Y3Zr2N4 (P-3m1)

The starting structure is a calculated one from the Alexandria database (agm005692954).

r2SCAN: meta-GGA DFT (our DFT code), gave the structure
HSE06: hybrid DFT (our DFT code), at the r2SCAN geometry
PBEsol: plane-wave DFT (our DFT code), relaxed for itself

Computing times, on virtual CPUs of a shared AMD EPYC server
Method | k-points | One run
r2SCAN (our DFT code) | 10×10×2 | 28 s on 1 CPU
PBEsol (our DFT code) | 10×10×2 | 17 s on 1 CPU
LAK (VASP) | 10×10×2 | not given
OFR2 (VASP) | 10×10×2 | not given
HSE06 (our DFT code) | 10×10×2 | 33 s on 4 CPUs
One run is the wall time to compute the 9-atom cell from scratch, at fixed geometry with those k-points, plus any analysis of its bands, orbitals and charges, which differs between methods.

HSE06 tends to make a metal's bands too wide and its moments too large, so a GGA is often nearer to measurement. The density of states is a broadened average over interpolated bands, and can be 20% or more from the value at the Fermi level itself.

The crystal is trigonal (P-3m1). Its primitive cell in JSON:
{"lattice_angstrom": [[3.3573, 0.0, 0.0], [-1.6786, 2.9075, 0.0], [0.0, 0.0, 14.0426]], "species": ["N", "N", "N", "N", "Y", "Y", "Y", "Zr", "Zr"], "fractional": [[0.0, 0.0, 0.2835], [0.0, 0.0, 0.7165], [0.3333, 0.6667, 0.1028], [0.6667, 0.3333, 0.8972], [0.0, 0.0, 0.0], [0.3333, 0.6667, 0.3847], [0.6667, 0.3333, 0.6153], [0.3333, 0.6667, 0.8041], [0.6667, 0.3333, 0.1959]]}

Property | r2SCAN | HSE06 | PBEsol
Formation energy (eV/atom) | −1.727 | n/a | −1.683
Volume per atom (Å³) | 15.23 | n/a | 14.83
Density of states at E_F (states/eV per atom) | 0.42 | 0.33 | 0.43
Highest phonon at Γ (cm⁻¹) | n/a | n/a | 536

It has no band gap in r2SCAN, and the states at the Fermi level are mainly Y d and Zr d. It has none in HSE06 either.

At 0 K, PBEsol finds an imaginary vibration in a supercell of 450 atoms, which may only come from too few k-points, though PBEsol in the program GPAW finds no imaginary vibration at the zone centre.